LaYAgZn (F-43m)

The starting structure is a calculated one from the Alexandria database (agm001317126).

PBEsol: plane-wave DFT, gave the structure
HSE06: hybrid DFT, relaxed for itself

Computing times, on virtual CPUs of a shared AMD EPYC server
Method | k-points | One run
PBEsol | 8×8×8 | 16 s on 1 CPU
r2SCAN | 8×8×8 | 33 s on 1 CPU
HSE06 | 7×7×7 | 32 s on 4 CPUs
One run is the wall time to compute the 4-atom cell from scratch, at fixed geometry with those k-points, plus any analysis of its bands, orbitals and charges, which differs between methods.

The plasma energy is the unscreened one, from the bands' slopes on the Fermi surface, which was sampled on a fine grid of its own, and not on the k-mesh. It is not the plasmon's energy, which is shifted by transitions between bands. Among metals that have been measured, Drude fits to optical data mostly come within 10% of such values for simple and noble metals. They are up to about 40% lower for transition metals and their compounds, and lower still for strongly correlated ones. The resistivity is only the part that phonons cause in a perfect, ordered crystal, by the Boltzmann equation with harmonic phonons and no thermal expansion. In tests, half of 74 compounds measured 1.1 to 2 times r2SCAN's value, or 1.2 to 2.1 times PBEsol's, in part from their defects. A quarter measured more, carbides often several times as much, and a few about a third less than was computed. With a mean free path under about 3 nm a real metal's resistivity begins to saturate. That is left out, and may be why PBEsol puts titanium's and vanadium's about 25% high. Vanadium's is 60% high in r2SCAN, which makes its coupling too strong. HSE06 tends to make a metal's bands too wide and its moments too large, so a GGA is often nearer to measurement.

The crystal is cubic, F-43m (No. 216), with a = 7.305 Å. Its sites are Zn 4d (1/4, 1/4, 3/4); Y 4b (0, 0, 1/2); Ag 4c (1/4, 1/4, 1/4); La 4a (0, 0, 0).

At 0 K, PBEsol finds no imaginary vibration in a supercell of 32 atoms.

Method | Formation energy (eV/atom) | Volume per atom (Å³) | Resistivity from phonons at 300 K (mean over directions), in μΩ cm | Drude plasma energy (mean over directions), in eV
PBEsol | −0.268 | 24.36 | 63.6 | 3.68
HSE06 | −0.315 | 25.87 | n/a | n/a

It has no band gap in PBEsol, and the states at the Fermi level are mainly La d and Y d. It has none in HSE06 either.